Sc4Bi2AsTe (Cmmm)

This crystal was built from Sc4Bi3Te (Cmmm) by replacing 33.3% of the Bi by As in an ordered pattern.

Our DFT code relaxed the cell in r2SCAN, with our DFT code's soft PAW datasets, plane waves to 500 eV, Gaussian smearing of 0.1 eV. A copy was also relaxed with the hybrid HSE06 (our DFT code), PBEsol (our DFT code) and the machine-learned potential PET-MAD-S 1.6.

Computing times, on virtual CPUs of a shared AMD EPYC server
Method | k-points | One run
r2SCAN (our DFT code) | 5×5×8 | 51 s on 1 CPU
PBEsol (our DFT code) | 5×5×8 | 28 s on 1 CPU
r2SCAN+SOC (our DFT code) | 5×5×8 | 55 s on 2 CPUs
MS1 (VASP) | 5×5×8 | not given
HSE06 (our DFT code) | 4×4×7 | 40 s on 4 CPUs
PET-MAD-S 1.6 | n/a | under 1 s on 1 CPU
One run is the wall time to compute the 8-atom cell from scratch, at fixed geometry with those k-points, plus any analysis of its bands, orbitals and charges, which differs between methods.

HSE06 tends to make a metal's bands too wide and its moments too large, so a GGA is often nearer to measurement. The density of states is a broadened average over interpolated bands, and can be 20% or more from the value at the Fermi level itself.

Property | r2SCAN | HSE06 | PBEsol | PET-MAD-S 1.6
Formation energy (eV/atom) | −1.162 | −1.158 | −1.017 | −1.173
Volume per atom (Å³) | 25.07 | 24.83 | 24.18 | 25.22
Bulk modulus (GPa) | n/a | 72 | 72 | 64
Density of states within 0.4 eV of E_F (states/eV per atom) | 0.39 | 0.31 | 0.39 | n/a
Shear modulus (GPa) | n/a | 43 | 41 | 39
Debye temperature from elasticity (K) | n/a | 289 | 278 | 273

It has no band gap in r2SCAN, and the states at the Fermi level are mainly Sc d. It has none in HSE06 either.

At 0 K, r2SCAN finds no imaginary vibration at the zone centre. Its r2SCAN energy of mixing from Sc4Bi3Te and Sc4As3Te in the Cmmm structure is +15 meV/atom.

The crystal is orthorhombic (Cmmm). Its primitive cell in extended XYZ format, in Å:
8
Lattice="4.1564 -5.8564 0 4.1564 5.8564 0 0 0 4.1201" pbc="T T T"
Sc 2.279 0 0
Sc 6.034 0 0
Sc 4.156 -2.777 2.06
Sc 4.156 2.777 2.06
Te 0 0 2.06
As 4.156 0 2.06
Bi 2.078 2.928 0
Bi 2.078 -2.928 0